Tetragonal Ba4SnS5 from first principles

Ba4SnS5 was modelled from Sr4PbS5 (I4/m) by replacing Pb by Sn, then replacing Sr by Ba.

How was it computed?
r2SCAN: meta-GGA DFT (VASP), gave the structure
HSE06: hybrid DFT (VASP), at the r2SCAN geometry

Computing times, on virtual CPUs of a shared AMD EPYC server
Method | k-points | One run
r2SCAN (VASP) | 5×5×5 | 7.2 min on 4 CPUs
SCAN (VASP) | 5×5×5 | 15 min on 1 CPU
TASK (VASP) | 5×5×5 | 21 min on 1 CPU
ωB97X (VASP) | 3×3×3 | 4.6 min on 16 CPUs
HSE06 (VASP) | 3×3×3 | 3.5 min on 16 CPUs
One run is the wall time to compute the 10-atom cell from scratch, at fixed geometry with those k-points, plus any analysis of its bands, orbitals and charges, which differs between methods.

A machine-learned potential finds that this structure, once disturbed, distorts and gains at least 18 meV per atom. The formation energy's elemental references include the S8 molecule. Optical values are for the mean permittivity over polarisations, from direct transitions, broadened by 0.1 eV or more, and lack excitons, local fields and phonons. They have a k-mesh of their own (8×8×8), which can leave them a few per cent off. For HSE06 they come from the transitions of r2SCAN, all moved by the difference between the direct gaps, which can jump by a few tenths of an eV where that gap changes its k-point or its bands. The onset of absorption is not the band gap. In tests on known crystals, it was typically 23% too low in PBEsol and 8% too low in r2SCAN, but 9% too high with the hybrid HSE06.

Where are the atoms?
The crystal is tetragonal (I4/m). Its primitive cell in extended XYZ format, in Å:
10
Lattice="-4.9891 4.9891 3.1618 4.9891 -4.9891 3.1618 4.9891 4.9891 -3.1618" pbc="T T T"
S 0 0 3.162
S 7.086 0.952 0
S -2.097 4.037 3.162
S 0.952 2.892 0
S 4.037 2.097 3.162
Ba 3.995 2.023 0
Ba 0.994 2.966 3.162
Ba 2.023 5.983 0
Ba 2.966 -0.994 3.162
Sn 0 0 0

What does the calculation predict?
Property | Method and value
Band gap (eV) | r2SCAN gives 1.99, HSE06 gives 2.35
Formation energy (eV/atom) | r2SCAN gives −2.001
Volume per atom (Å³) | r2SCAN gives 31.48
Onset of strong absorption (10 per μm), in eV | r2SCAN gives 1.90, HSE06 gives 2.25

In r2SCAN the gap is nearly direct; the valence edge is mainly S p and Sn s; the conduction edge is mainly Sn p. The hybrid ωB97X in the program VASP disagrees on the onset of strong absorption (10 per μm), giving 6.45 eV. Local-orbital vdW-DF2 in the program SIESTA disagrees on the volume per atom, giving 34.10 Å³.

What is known of its stability?
At 0 K, the machine-learned potential PET-OMat-S finds it unstable, with imaginary vibration at the zone centre (down to 140i cm⁻¹).